Relaxed structures: SnF2

Films of SnF2 with (001) faces were cut to different thicknesses. Each has the bulk's composition, and bare surfaces. The in-plane lattice was held at the bulk's, and all atoms relaxed.

The (001) surface of SnF2 (P41212), 6.3 Å film, relaxed in PBE (Quantum ESPRESSO):
9
Lattice="5.2677 0 0 0 5.2677 0 0 0 18.5414" pbc="T T F"
F 0.838 1.412 7.401
Sn 2.763 2.37 7.401
F 3.785 4.374 7.765
F 1.601 3.386 9.134
Sn 5.232 5.232 9.271
F 3.386 1.601 9.408
F 4.374 3.785 10.777
F 1.412 0.838 11.14
Sn 2.37 2.763 11.141
